Relaxed structures: ZrGa2

The amount of Hf in ZrGa2 was varied, by putting it in place of one Zr atom in cells of 36, 24 and 12 atoms. In each cell the atoms and the lattice relaxed.

ZrGa2 (Cmmm), relaxed in r2SCAN (VASP):
{"group": "Cmmm", "cell": {"a": 3.984, "b": 12.911, "c": 4.129}, "sites": [["Ga", "2b", 0, 0.5, 0], ["Ga", "2d", 0, 0, 0.5], ["Ga", "4i", 0, 0.1787, 0], ["Zr", "4j", 0, 0.3506, 0.5]]}

ZrGa2 (Cmmm), relaxed in PBEsol (VASP):
{"group": "Cmmm", "cell": {"a": 3.96, "b": 12.81, "c": 4.094}, "sites": [["Ga", "2b", 0, 0.5, 0], ["Ga", "2d", 0, 0, 0.5], ["Ga", "4i", 0, 0.1778, 0], ["Zr", "4j", 0, 0.35, 0.5]]}

Hf substituting for Zr in ZrGa2 (Cmmm), 8.33% Hf, relaxed in r2SCAN (VASP):
{"group": "Amm2", "cell": {"a": 8.231, "b": 11.953, "c": 12.918}, "sites": [["Ga", "2a", 0, 0, 0.3331], ["Ga", "2b", 0.5, 0, 0.3335], ["Ga", "4c", 0.25, 0, 0.1544], ["Ga", "4c", 0.2505, 0, 0.5128], ["Ga", "4c", 0.2508, 0, 0.8324], ["Ga", "4d", 0, 0.1667, 0.8335], ["Ga", "4e", 0.5, 0.1663, 0.8327], ["Ga", "8f", 0.25, 0.1665, 0.3334], ["Ga", "8f", 0.2501, 0.1667, 0.0122], ["Ga", "8f", 0.2508, 0.166, 0.6548], ["Hf", "2b", 0.5, 0, 0.6832], ["Zr", "2a", 0, 0, 0.6841], ["Zr", "2a", 0, 0, 0.9824], ["Zr", "2b", 0.5, 0, 0.9824], ["Zr", "4d", 0, 0.1664, 0.483], ["Zr", "4d", 0, 0.1669, 0.1839], ["Zr", "4e", 0.5, 0.1665, 0.1839], ["Zr", "4e", 0.5, 0.1665, 0.4831]]}

Hf substituting for Zr in ZrGa2 (Cmmm), 8.33% Hf, relaxed in PBEsol (VASP):
{"group": "Amm2", "cell": {"a": 8.161, "b": 11.887, "c": 12.815}, "sites": [["Ga", "2a", 0, 0, 0.3331], ["Ga", "2b", 0.5, 0, 0.3335], ["Ga", "4c", 0.25, 0, 0.1553], ["Ga", "4c", 0.2503, 0, 0.5119], ["Ga", "4c", 0.2507, 0, 0.8325], ["Ga", "4d", 0, 0.1668, 0.8335], ["Ga", "4e", 0.5, 0.1665, 0.8328], ["Ga", "8f", 0.2501, 0.1667, 0.3334], ["Ga", "8f", 0.2501, 0.1667, 0.0111], ["Ga", "8f", 0.2507, 0.1662, 0.6558], ["Hf", "2b", 0.5, 0, 0.6826], ["Zr", "2a", 0, 0, 0.6837], ["Zr", "2a", 0, 0, 0.983], ["Zr", "2b", 0.5, 0, 0.9829], ["Zr", "4d", 0, 0.1664, 0.4836], ["Zr", "4d", 0, 0.1668, 0.1833], ["Zr", "4e", 0.5, 0.1664, 0.1833], ["Zr", "4e", 0.5, 0.1664, 0.4837]]}

Hf substituting for Zr in ZrGa2 (Cmmm), 12.5% Hf, relaxed in r2SCAN (VASP):
24
Lattice="1.9897 6.4437 4.1236 -1.9897 -6.4437 4.1236 7.9612 -0.0007 0" pbc="T T T"
Ga 1.991 0.011 0.007
Ga 5.971 -0.001 0
Zr 1.987 -1.925 2.062
Zr 5.973 -1.926 2.062
Ga 0.005 0.01 2.062
Ga 3.976 0.006 2.062
Hf 1.992 1.934 2.062
Zr 5.97 1.927 2.062
Ga 1.985 -4.146 4.129
Ga 5.978 -4.147 4.129
Ga -0.001 -2.309 4.126
Ga 3.979 -2.303 4.125
Ga 1.991 0.011 4.117
Ga 5.971 -0.001 4.124
Ga 3.975 2.298 4.118
Ga 7.968 2.297 4.118
Ga 1.989 4.135 4.121
Ga 5.969 4.141 4.122
Zr 1.984 -1.928 6.185
Zr 5.976 -1.933 6.185
Ga -0.001 -0.002 6.185
Ga 3.982 -0.004 6.185
Zr 1.991 1.922 6.185
Zr 5.971 1.925 6.185

Hf substituting for Zr in ZrGa2 (Cmmm), 12.5% Hf, relaxed in PBEsol (VASP):
24
Lattice="1.978 6.3933 4.0905 -1.978 -6.3933 4.0905 7.9166 -0.0014 0" pbc="T T T"
Ga 1.979 0.008 0.005
Ga 5.937 -0.001 0
Zr 1.977 -1.917 2.045
Zr 5.939 -1.919 2.045
Ga 0.004 0.009 2.045
Ga 3.955 0.005 2.045
Hf 1.981 1.928 2.045
Zr 5.937 1.919 2.045
Ga 1.975 -4.124 4.095
Ga 5.943 -4.126 4.095
Ga 0.001 -2.279 4.092
Ga 3.958 -2.274 4.092
Ga 1.979 0.008 4.085
Ga 5.937 -0.001 4.09
Ga 3.953 2.27 4.086
Ga 7.921 2.267 4.086
Ga 1.979 4.114 4.089
Ga 5.936 4.12 4.089
Zr 1.973 -1.92 6.136
Zr 5.943 -1.925 6.136
Ga -0.001 -0.002 6.136
Ga 3.959 -0.005 6.136
Zr 1.98 1.914 6.136
Zr 5.937 1.917 6.136

Hf substituting for Zr in ZrGa2 (Cmmm), 25% Hf, relaxed in r2SCAN (VASP):
12
Lattice="3.971 0.0002 4.1198 -3.971 -0.0002 4.1198 1.9852 -6.4378 0" pbc="T T T"
Ga 1.991 -6.432 2.06
Zr 0 -4.515 2.06
Zr 1.988 -1.931 2.06
Ga -0.001 -6.427 4.126
Ga 3.97 -6.427 4.114
Ga -1.985 -4.144 4.12
Ga 1.986 -4.144 4.12
Ga 0.001 -2.31 4.122
Ga 3.971 -2.31 4.118
Ga 1.979 -6.432 6.18
Hf 0.001 -4.504 6.18
Zr 1.981 -1.926 6.18

Hf substituting for Zr in ZrGa2 (Cmmm), 25% Hf, relaxed in PBEsol (VASP):
12
Lattice="3.9488 0.0006 4.0877 -3.9488 -0.0006 4.0877 1.9735 -6.391 0" pbc="T T T"
Ga 1.979 -6.387 2.044
Zr 0 -4.475 2.044
Zr 1.977 -1.924 2.044
Ga -0.001 -6.383 4.093
Ga 3.948 -6.382 4.083
Ga -1.975 -4.124 4.088
Ga 1.974 -4.124 4.088
Ga 0 -2.28 4.088
Ga 3.949 -2.279 4.087
Ga 1.968 -6.387 6.132
Hf 0.001 -4.463 6.132
Zr 1.97 -1.919 6.132
